Crystal record: BaSr2CaPt (P4/mmm)

BaSr2CaPt was modelled from BaSr2CaPd (P4/mmm) by replacing Pd by Pt.

r2SCAN: meta-GGA DFT (our DFT code), gave the structure
PBEsol: plane-wave DFT (our DFT code), relaxed for itself

Computing times, on virtual CPUs of a shared AMD EPYC server
Method | k-points | One run
r2SCAN (our DFT code) | 7×7×7 | 47 s on 1 CPU
PBEsol (our DFT code) | 7×7×7 | 42 s on 1 CPU
MS2 (GPAW) | 7×7×7 | not given
MS-PBEl (VASP) | 7×7×7 | not given
HSE06 (our DFT code) | 6×6×6 | 84 s on 4 CPUs
HSE12s (our DFT code) | 6×6×6 | 94 s on 4 CPUs
One run is the wall time to compute the 5-atom cell from scratch, at fixed geometry with those k-points, plus any analysis of its bands, orbitals and charges, which differs between methods.

The plasma energy is the unscreened one, from the bands' slopes on the Fermi surface, which was sampled on a fine grid of its own, and not on the k-mesh. It is not the plasmon's energy, which is shifted by transitions between bands. Among metals that have been measured, Drude fits to optical data mostly come within 10% of such values for simple and noble metals. They are up to about 40% lower for transition metals and their compounds, and lower still for strongly correlated ones. The mean over directions is a root mean square. Spin-orbit coupling can matter with Pt: in tests on metals with 5d elements, it lowered the plasma energy by 5% typically and 17% at most. The resistivity is only the part that phonons cause in a perfect, ordered crystal, by the Boltzmann equation with harmonic phonons and no thermal expansion. In tests, half of 74 compounds measured 1.1 to 2 times r2SCAN's value, or 1.2 to 2.1 times PBEsol's, in part from their defects. A quarter measured more, carbides often several times as much, and a few about a third less than was computed. Spin-orbit coupling is left out, and can matter with Pt: in tests with Ta, W, Re, Ir and Pt, leaving it out put the resistivity 4 to 36% low. The mean over directions is the inverse of the mean conductivity, and is near a polycrystal's value.

Property | r2SCAN | PBEsol
Formation energy (eV/atom) | −0.443 | −0.380
Volume per atom (Å³) | 42.81 | 40.84
Resistivity from phonons at 300 K (mean over directions), in μΩ cm | 28.1 | 27.1
Drude plasma energy (mean over directions), in eV | 2.55 | 2.67

It has no band gap in r2SCAN. It has none in HSE06 or HSE12s either.

At 0 K, r2SCAN finds no imaginary vibration in a supercell of 40 atoms, though the machine-learned potential MACE-MPA-0 finds a vibration that is very soft or unstable.

The crystal is tetragonal, P4/mmm (No. 123), with a = 6.070 Å, c = 5.810 Å. Its sites are Ca 1c (1/2, 1/2, 0); Sr 2e (0, 1/2, 1/2); Pt 1d (1/2, 1/2, 1/2); Ba 1a (0, 0, 0).